Relaxed structures: MnFe4B2P

In MnFe4B2P, one Mn atom in 4 was replaced by Cr, Ni or Re. All runs used one cell of 32 atoms, in which the atoms and the lattice relaxed.

Cr substituting for Mn in MnFe4B2P (Fmmm), 1 in 4, spin-polarized, relaxed in PBEsol:
{"group": "C2/m", "cell": {"a": 7.677, "b": 10.041, "c": 7.668, "beta": 90.0}, "sites": [["B", "4i", 0.1302, 0.5, 0.2504], ["B", "4i", 0.1308, 0, 0.7492], ["B", "4i", 0.2487, 0.5, 0.8693], ["B", "4i", 0.2491, 0.5, 0.6303], ["Cr", "2a", 0, 0, 0], ["Fe", "8j", 0.08, 0.3606, 0.7501], ["Fe", "8j", 0.082, 0.1381, 0.2498], ["Fe", "8j", 0.2498, 0.3611, 0.4202], ["Fe", "8j", 0.2499, 0.3618, 0.0808], ["Mn", "2b", 0, 0.5, 0], ["Mn", "2c", 0, 0, 0.5], ["Mn", "2d", 0, 0.5, 0.5], ["P", "4g", 0, 0.249, 0], ["P", "4h", 0, 0.2496, 0.5]]}

Cr substituting for Mn in MnFe4B2P (Fmmm), 1 in 4, spin-polarized, relaxed in r2SCAN (doubtful):
{"group": "C2/m", "cell": {"a": 7.781, "b": 10.252, "c": 7.783, "beta": 90.04}, "sites": [["B", "4i", 0.1321, 0, 0.2492], ["B", "4i", 0.1325, 0.5, 0.7498], ["B", "4i", 0.2492, 0, 0.8677], ["B", "4i", 0.2498, 0.5, 0.3674], ["Cr", "2a", 0, 0, 0], ["Fe", "8j", 0.0802, 0.3601, 0.2497], ["Fe", "8j", 0.0814, 0.1401, 0.7499], ["Fe", "8j", 0.2498, 0.3599, 0.5807], ["Fe", "8j", 0.2498, 0.3601, 0.919], ["Mn", "2b", 0, 0.5, 0], ["Mn", "2c", 0, 0, 0.5], ["Mn", "2d", 0, 0.5, 0.5], ["P", "4g", 0, 0.2484, 0], ["P", "4h", 0, 0.2501, 0.5]]}

Ni substituting for Mn in MnFe4B2P (Fmmm), 1 in 4, spin-polarized, relaxed in PBEsol:
{"group": "C2/m", "cell": {"a": 7.617, "b": 10.152, "c": 7.613, "beta": 90.03}, "sites": [["B", "4i", 0.1286, 0, 0.7526], ["B", "4i", 0.1318, 0.5, 0.2491], ["B", "4i", 0.247, 0, 0.1286], ["B", "4i", 0.2488, 0, 0.3685], ["Fe", "8j", 0.0801, 0.1401, 0.2503], ["Fe", "8j", 0.0807, 0.3622, 0.7499], ["Fe", "8j", 0.2495, 0.3615, 0.4199], ["Fe", "8j", 0.2498, 0.3603, 0.0805], ["Mn", "2b", 0, 0.5, 0], ["Mn", "2c", 0, 0, 0.5], ["Mn", "2d", 0, 0.5, 0.5], ["Ni", "2a", 0, 0, 0], ["P", "4g", 0, 0.2511, 0], ["P", "4h", 0, 0.2499, 0.5]]}

Ni substituting for Mn in MnFe4B2P (Fmmm), 1 in 4, spin-polarized, relaxed in r2SCAN (doubtful):
{"group": "C2/m", "cell": {"a": 7.754, "b": 10.265, "c": 7.754, "beta": 90.02}, "sites": [["B", "4i", 0.1299, 0, 0.7538], ["B", "4i", 0.1343, 0.5, 0.2499], ["B", "4i", 0.2462, 0, 0.1294], ["B", "4i", 0.25, 0.5, 0.6348], ["Fe", "8j", 0.0805, 0.3603, 0.7502], ["Fe", "8j", 0.0815, 0.1408, 0.2487], ["Fe", "8j", 0.2482, 0.1403, 0.9179], ["Fe", "8j", 0.25, 0.3596, 0.4198], ["Mn", "2b", 0, 0.5, 0], ["Mn", "2c", 0, 0, 0.5], ["Mn", "2d", 0, 0.5, 0.5], ["Ni", "2a", 0, 0, 0], ["P", "4g", 0, 0.2531, 0], ["P", "4h", 0, 0.2493, 0.5]]}

Re substituting for Mn in MnFe4B2P (Fmmm), 1 in 4, spin-polarized, relaxed in PBEsol:
{"group": "C2/m", "cell": {"a": 7.739, "b": 10.039, "c": 7.729, "beta": 90.0}, "sites": [["B", "4i", 0.1288, 0.5, 0.2524], ["B", "4i", 0.133, 0, 0.7456], ["B", "4i", 0.2454, 0.5, 0.8676], ["B", "4i", 0.2473, 0.5, 0.629], ["Fe", "8j", 0.0792, 0.3608, 0.7502], ["Fe", "8j", 0.0871, 0.1412, 0.2574], ["Fe", "8j", 0.2418, 0.3589, 0.0858], ["Fe", "8j", 0.2495, 0.361, 0.4209], ["Mn", "2b", 0, 0.5, 0], ["Mn", "2c", 0, 0, 0.5], ["Mn", "2d", 0, 0.5, 0.5], ["P", "4g", 0, 0.2488, 0], ["P", "4h", 0, 0.2506, 0.5], ["Re", "2a", 0, 0, 0]]}

Re substituting for Mn in MnFe4B2P (Fmmm), 1 in 4, spin-polarized, relaxed in r2SCAN (doubtful):
{"group": "C2/m", "cell": {"a": 7.852, "b": 10.264, "c": 7.849, "beta": 90.05}, "sites": [["B", "4i", 0.1319, 0.5, 0.7484], ["B", "4i", 0.1346, 0, 0.2525], ["B", "4i", 0.2474, 0.5, 0.1349], ["B", "4i", 0.2483, 0.5, 0.3683], ["Fe", "8j", 0.0793, 0.3597, 0.25], ["Fe", "8j", 0.0862, 0.1427, 0.7454], ["Fe", "8j", 0.245, 0.3574, 0.9148], ["Fe", "8j", 0.2496, 0.3595, 0.5801], ["Mn", "2b", 0, 0.5, 0], ["Mn", "2c", 0, 0, 0.5], ["Mn", "2d", 0, 0.5, 0.5], ["P", "4g", 0, 0.2498, 0], ["P", "4h", 0, 0.2511, 0.5], ["Re", "2a", 0, 0, 0]]}
